Magnetic moments of FeCoNb2O8 (Cm)

The starting structure is that of FeTaO4 (Cm), with the Fe on one of its sites replaced by Co, and Ta replaced by Nb.

VASP relaxed the atoms and the lattice in PBE+U, with PBE PAW potentials (O, Fe_pv, Co, Nb_pv), a 520 eV cutoff, Gaussian smearing of 0.05 eV, U = 5.3 eV on Fe d, U = 3.32 eV on Co d and 5×5×5 k-points along the computed cell's own vectors. r2SCAN was run once at that geometry, with no U, from the same starting spins. The spins are collinear and spin–orbit coupling is left out, so no moment has an orbital part. An atom's moment is the part within a sphere round it, so the atoms' moments needn't add up to the cell's. In a test, such moments on V to Ni lay typically 0.2 to 0.4 μB from measured ordered moments. In a test, a search of spin orders like the one below ended with antiparallel spins for three in four known antiferromagnets, and with parallel ones for seven in eight ferromagnets.

Computing times, on virtual CPUs of a shared Intel Xeon server
Method | k-points | Work | Runs | Total CPU time
PBE+U (VASP) | 5×5×5 | 1 cell of 12 atoms, relaxed | 31 | 15 h
r2SCAN (VASP) | 5×5×5 | 1 cell of 12 atoms, fixed geometry | 1 | 29 min
A total includes any relaxation, mostly from another method's geometry, and further runs for band edges, spin states, other properties or references, whose cells and meshes can differ.

The PBE+U formation energy is against the pure elements, each relaxed by the same method but with no U on Fe or Co. It includes the fitted corrections of Wang et al. (2021) that the Materials Project uses: −0.687 eV for each O, −2.256 eV for each Fe and −1.638 eV for each Co. In a test on known compounds, such values lay typically 0.05 eV per atom from measured enthalpies, and over 0.18 in one case of ten. It doesn't show whether the crystal is stable against other compounds.

The crystal is monoclinic, Cm (No. 8), with a = 9.087 Å, b = 6.690 Å, c = 6.149 Å, β = 132.5°. These and the sites are of the conventional cell, and the computed one has 12 atoms.

Element | Site | Position | Spin moment in PBE+U (μB) | Spin moment in r2SCAN (μB)
O | 2a | 0.8009, 0, 0.5522 | 0.07 | 0.09
O | 4b | 0.4949, 0.1974, 0.9991 | −0.09 | −0.10
O | 2a | 0.1891, 0, 0.9392 | 0.06 | 0.08
O | 2a | 0.7933, 0, 0.0359 | −0.15 | −0.17
O | 4b | 0.4929, 0.2005, 0.4842 | −0.01 | 0.02
O | 2a | 0.2007, 0, 0.4465 | −0.01 | 0.01
Fe | 2a | 0.9934, 0, 0.4905 | 4.28 | 4.06
Co | 2a | 0.5155, 0, 0.7678 | −3.05 | −2.98
Nb | 2a | 0.5114, 0, 0.2749 | 0.04 | 0.05
Nb | 2a | 0.0199, 0, 0.0265 | −0.02 | −0.01

Property | Method and value
Net spin moment of the 12-atom cell | PBE+U gives 1.00 μB, r2SCAN gives 1.00 μB
Formation energy | PBE+U gives −2.343 eV/atom
Volume | PBE+U gives 11.49 Å³ per atom

In PBE+U the state given has antiparallel spins that don't cancel, and a gap at the computed k-points. Its spins started with sizes of 5 μB on Fe and 4 μB on Co. The crystal was first relaxed from a start with parallel spins, and two other patterns of signs were then tried at that geometry. The lower lay 67 meV per atom of Co or Fe below the first state, so it was relaxed in its turn and is the one given. The first had parallel spins, with a net moment of 9.00 μB for this cell. An order that wasn't tried may lie lower. The same was done from low starting moments on Co, which ended 11 meV per atom higher, with no moment on Co. The relaxation kept the symmetry of the atoms and their starting spins. Any distortions of under 0.02 Å were then averaged out.